Relaxed structures: Hg2SeTe

In Hg2SeTe, a fraction x of the Se atoms was replaced by S. Every composition used one cell of 16 atoms with 4 of these sites, and the atoms and the lattice relaxed.

Hg2SeTe (Fdd2), relaxed in r2SCAN (VASP):
{"group": "Fdd2", "cell": {"a": 9.038, "b": 9.04, "c": 12.742}, "sites": [["Hg", "16b", 0.0093, 0.2407, 0.875], ["Se", "8a", 0, 0, 0.7499], ["Te", "8a", 0, 0, 0.25]]}

Hg2SeTe (Fdd2), relaxed in PBEsol (VASP):
{"group": "Fdd2", "cell": {"a": 8.965, "b": 8.967, "c": 12.622}, "sites": [["Hg", "16b", 0.0093, 0.2407, 0.875], ["Se", "8a", 0, 0, 0.75], ["Te", "8a", 0, 0, 0.2499]]}

Hg2SeTe (Fdd2), relaxed in optPBE-vdW (VASP):
{"group": "Fdd2", "cell": {"a": 9.199, "b": 9.201, "c": 12.954}, "sites": [["Hg", "16b", 0.0093, 0.2409, 0.8751], ["Se", "8a", 0, 0, 0.75], ["Te", "8a", 0, 0, 0.2499]]}

Hg2SeTe (Fdd2), relaxed in LDA (SIESTA):
{"group": "Fdd2", "cell": {"a": 8.873, "b": 8.874, "c": 12.572}, "sites": [["Hg", "16b", 0.0098, 0.2403, 0.875], ["Se", "8a", 0, 0, 0.7501], ["Te", "8a", 0, 0, 0.2499]]}

Hg8Se3STe4 (C2), relaxed in PBEsol (VASP):
{"group": "C2", "cell": {"a": 8.921, "b": 12.548, "c": 8.922, "beta": 90.01}, "sites": [["Hg", "4c", 0.0081, 0.878, 0.2334], ["Hg", "4c", 0.0104, 0.3749, 0.7409], ["Hg", "4c", 0.2329, 0.1205, 0.9925], ["Hg", "4c", 0.2408, 0.6264, 0.4891], ["S", "2a", 0, 0.9996, 0], ["Se", "2b", 0, 0.5004, 0.5], ["Se", "4c", 0.2487, 0.75, 0.246], ["Te", "2a", 0, 0.501, 0], ["Te", "2b", 0, 0.9993, 0.5], ["Te", "4c", 0.2499, 0.25, 0.2488]]}

Hg8Se3STe4 (C2), relaxed in optPBE-vdW (VASP):
{"group": "C2", "cell": {"a": 9.153, "b": 12.877, "c": 9.154, "beta": 90.01}, "sites": [["Hg", "4c", 0.0075, 0.8777, 0.234], ["Hg", "4c", 0.0109, 0.375, 0.741], ["Hg", "4c", 0.233, 0.1203, 0.9933], ["Hg", "4c", 0.2408, 0.6267, 0.4885], ["S", "2a", 0, 0.9994, 0], ["Se", "2b", 0, 0.5005, 0.5], ["Se", "4c", 0.2485, 0.75, 0.2454], ["Te", "2a", 0, 0.501, 0], ["Te", "2b", 0, 0.9995, 0.5], ["Te", "4c", 0.2494, 0.2501, 0.2491]]}

Hg8Se3STe4 (C2), relaxed in LDA (SIESTA):
{"group": "C2", "cell": {"a": 8.824, "b": 12.498, "c": 8.827, "beta": 90.01}, "sites": [["Hg", "4c", 0.0079, 0.6211, 0.2683], ["Hg", "4c", 0.0115, 0.1255, 0.7596], ["Hg", "4c", 0.2322, 0.3799, 0.508], ["Hg", "4c", 0.2401, 0.8734, 0.0116], ["S", "2b", 0, 0.5001, 0.5], ["Se", "2a", 0, 0.9999, 0], ["Se", "4c", 0.2473, 0.7501, 0.2547], ["Te", "2a", 0, 0.5007, 0], ["Te", "2b", 0, 0.9992, 0.5], ["Te", "4c", 0.2498, 0.25, 0.2512]]}

Hg4SeSTe2 (C2), relaxed in r2SCAN (VASP):
{"group": "C2", "cell": {"a": 8.948, "b": 12.598, "c": 6.328, "beta": 134.99}, "sites": [["Hg", "4c", 0.2242, 0.3721, 0.4814], ["Hg", "4c", 0.2425, 0.1279, 0.9666], ["S", "2b", 0, 0.2501, 0.5], ["Se", "2a", 0, 0.5, 0], ["Te", "2a", 0, 0, 0], ["Te", "2b", 0, 0.75, 0.5]]}

Hg4SeSTe2 (C2), relaxed in PBEsol (VASP):
{"group": "C2", "cell": {"a": 8.875, "b": 12.475, "c": 6.276, "beta": 134.99}, "sites": [["Hg", "4c", 0.224, 0.3721, 0.9664], ["Hg", "4c", 0.2425, 0.128, 0.5184], ["S", "2b", 0, 0.2499, 0.5], ["Se", "2a", 0, 0.5, 0], ["Te", "2a", 0, 0, 0], ["Te", "2b", 0, 0.75, 0.5]]}

Hg4SeSTe2 (C2), relaxed in optPBE-vdW (VASP):
{"group": "C2", "cell": {"a": 9.105, "b": 12.801, "c": 6.439, "beta": 134.99}, "sites": [["Hg", "4c", 0.2243, 0.3721, 0.967], ["Hg", "4c", 0.2426, 0.128, 0.5181], ["S", "2b", 0, 0.2499, 0.5], ["Se", "2a", 0, 0.5, 0], ["Te", "2a", 0, 0.9999, 0], ["Te", "2b", 0, 0.75, 0.5]]}

Hg4SeSTe2 (C2), relaxed in LDA (SIESTA):
{"group": "C2", "cell": {"a": 8.774, "b": 12.429, "c": 6.204, "beta": 134.99}, "sites": [["Hg", "4c", 0.222, 0.3716, 0.9633], ["Hg", "4c", 0.2418, 0.1284, 0.5198], ["S", "2b", 0, 0.2499, 0.5], ["Se", "2a", 0, 0.4998, 0], ["Te", "2a", 0, 0.0001, 0], ["Te", "2b", 0, 0.7501, 0.5]]}

Hg8SeS3Te4 (C2), relaxed in PBEsol (VASP):
{"group": "C2", "cell": {"a": 8.831, "b": 12.402, "c": 8.832, "beta": 90.01}, "sites": [["Hg", "4c", 0.0152, 0.125, 0.7335], ["Hg", "4c", 0.0181, 0.6281, 0.2409], ["Hg", "4c", 0.2332, 0.8766, 0.4862], ["Hg", "4c", 0.2407, 0.3706, 0.9804], ["S", "2b", 0, 0.0003, 0.5], ["S", "4c", 0.2485, 0.25, 0.7452], ["Se", "2a", 0, 0.4996, 0], ["Te", "2a", 0, 0.0005, 0], ["Te", "2b", 0, 0.4991, 0.5], ["Te", "4c", 0.2497, 0.75, 0.7498]]}

Hg8SeS3Te4 (C2), relaxed in optPBE-vdW (VASP):
{"group": "C2", "cell": {"a": 9.059, "b": 12.725, "c": 9.06, "beta": 90.02}, "sites": [["Hg", "4c", 0.0143, 0.125, 0.734], ["Hg", "4c", 0.0185, 0.628, 0.241], ["Hg", "4c", 0.2335, 0.8767, 0.4867], ["Hg", "4c", 0.2408, 0.3705, 0.9805], ["S", "2b", 0, 0.0004, 0.5], ["S", "4c", 0.2482, 0.25, 0.745], ["Se", "2a", 0, 0.4996, 0], ["Te", "2a", 0, 0.0004, 0], ["Te", "2b", 0, 0.4992, 0.5], ["Te", "4c", 0.2493, 0.75, 0.7498]]}

Hg8SeS3Te4 (C2), relaxed in LDA (SIESTA):
{"group": "C2", "cell": {"a": 8.727, "b": 12.366, "c": 8.726, "beta": 90.03}, "sites": [["Hg", "4c", 0.0164, 0.1245, 0.7317], ["Hg", "4c", 0.0204, 0.629, 0.2401], ["Hg", "4c", 0.2323, 0.8766, 0.4845], ["Hg", "4c", 0.24, 0.37, 0.9793], ["S", "2b", 0, 0, 0.5], ["S", "4c", 0.2472, 0.25, 0.7446], ["Se", "2a", 0, 0.4998, 0], ["Te", "2a", 0, 0.0005, 0], ["Te", "2b", 0, 0.4995, 0.5], ["Te", "4c", 0.2497, 0.7499, 0.7496]]}

Hg2STe (Fdd2), relaxed in r2SCAN (VASP):
{"group": "Fdd2", "cell": {"a": 8.858, "b": 8.859, "c": 12.46}, "sites": [["Hg", "16b", 0.0165, 0.2335, 0.875], ["S", "8a", 0, 0, 0.7499], ["Te", "8a", 0, 0, 0.25]]}

Hg2STe (Fdd2), relaxed in PBEsol (VASP):
{"group": "Fdd2", "cell": {"a": 8.785, "b": 8.788, "c": 12.33}, "sites": [["Hg", "16b", 0.0166, 0.2333, 0.875], ["S", "8a", 0, 0, 0.7499], ["Te", "8a", 0, 0, 0.25]]}

Hg2STe (Fdd2), relaxed in optPBE-vdW (VASP):
{"group": "Fdd2", "cell": {"a": 9.01, "b": 9.015, "c": 12.649}, "sites": [["Hg", "16b", 0.0161, 0.2335, 0.875], ["S", "8a", 0, 0, 0.7499], ["Te", "8a", 0, 0, 0.2501]]}

Hg2STe (Fdd2), relaxed in LDA (SIESTA):
{"group": "Fdd2", "cell": {"a": 8.674, "b": 8.677, "c": 12.303}, "sites": [["Hg", "16b", 0.0181, 0.2315, 0.875], ["S", "8a", 0, 0, 0.7499], ["Te", "8a", 0, 0, 0.2501]]}
